Relaxed structures: Ba2SnO4

Biaxial strain was applied to Ba2SnO4 in the (001) plane. Positive strain is tensile. The atoms and the rest of the lattice relaxed, so that the only stress is the imposed one.

Ba2SnO4 (I4/mmm), -1.2% biaxial strain in the (001) plane, relaxed in PBE (GPAW):
{"group": "I4/mmm", "cell": {"a": 4.16, "c": 13.519}, "sites": [["Ba", "4e", 0, 0, 0.3538], ["O", "4c", 0, 0.5, 0], ["O", "4e", 0, 0, 0.1552], ["Sn", "2a", 0, 0, 0]]}

Ba2SnO4 (I4/mmm), -2.4% biaxial strain in the (001) plane, relaxed in PBE (GPAW):
{"group": "I4/mmm", "cell": {"a": 4.109, "c": 13.642}, "sites": [["Ba", "4e", 0, 0, 0.3531], ["O", "4c", 0, 0.5, 0], ["O", "4e", 0, 0, 0.1549], ["Sn", "2a", 0, 0, 0]]}

Ba2SnO4 (I4/mmm), -3.6% biaxial strain in the (001) plane, relaxed in PBE (GPAW):
{"group": "I4/mmm", "cell": {"a": 4.058, "c": 13.776}, "sites": [["Ba", "4e", 0, 0, 0.3526], ["O", "4c", 0, 0.5, 0], ["O", "4e", 0, 0, 0.1546], ["Sn", "2a", 0, 0, 0]]}

Ba2SnO4 (I4/mmm), -3.6% biaxial strain in the (001) plane, other dimensions held, relaxed in PBE (GPAW):
{"group": "I4/mmm", "cell": {"a": 4.058, "c": 13.401}, "sites": [["Ba", "4e", 0, 0, 0.3522], ["O", "4c", 0, 0.5, 0], ["O", "4e", 0, 0, 0.1566], ["Sn", "2a", 0, 0, 0]]}
